Crystal record: MgGe2TiO5 (P3m1)

MgGe2TiO5 was built from MgGe2HfO5 (P3m1; itself made from Ge2Sb2Te5 by substitution) by replacing Hf by Ti.

Method
We optimised the atoms and lattice with plane-wave r2SCAN+rVV10 in our DFT code, keeping the symmetry. We then ran optB88-vdW+U (VASP; U = 4.2 eV on Ti d) on the result. For comparison we relaxed it with rVV10 (our DFT code).

Computing times, on virtual CPUs of a shared Intel Xeon (Granite Rapids) server
Method | k-points | One run
r2SCAN+rVV10 (our DFT code) | 11×11×2 | 87 s on 1 CPU
r2SCAN+rVV10 (VASP) | 11×11×2 | not given
rVV10 (our DFT code) | 11×11×2 | 69 s on 1 CPU
optB88-vdW+U (VASP) | 11×11×2 | not given
rSCAN (VASP) | 11×11×2 | not given
One run is the wall time to compute the 9-atom cell from scratch, at fixed geometry with those k-points, plus any analysis of its bands, orbitals and charges, which differs between methods.

A machine-learned potential finds that this structure, once disturbed, distorts and gains at least 23 meV per atom. A review of the runs doubts the band gap from rVV10 (our DFT code), as the smearing may have much effect on the result.

Structure
The crystal is trigonal (P3m1). Its primitive cell in extended XYZ format, in Å:
9
Lattice="3.074 0 0 -1.537 2.6621 0 0 0 15.473" pbc="T T T"
O 0 0 14.926
O 1.537 0.887 10.948
O 0 1.775 3.48
O 0 1.775 9.118
O 1.537 0.887 6.267
Mg 0 0 6.111
Ge 0 1.775 13.979
Ge 1.537 0.887 2.531
Ti 0 0 10.005

Mg has 3 O at 1.78 Å; Ti has 6 O at 1.98 to 2.01 Å; Ge has 3 O at 2.01 Å.

Properties
Band gap (eV): r2SCAN+rVV10 gives 0.47, rVV10 gives 0.16, optB88-vdW+U gives 0.57
Formation energy (eV/atom): r2SCAN+rVV10 gives −1.953, rVV10 gives −1.975
Volume per atom (Å³): r2SCAN+rVV10 gives 14.07, rVV10 gives 14.36
Harmonic-mean hole mass (m_e): r2SCAN+rVV10 gives 4.37

In r2SCAN+rVV10 the gap is nearly direct; the valence edge is mainly O p; the conduction edge is mainly Ti d.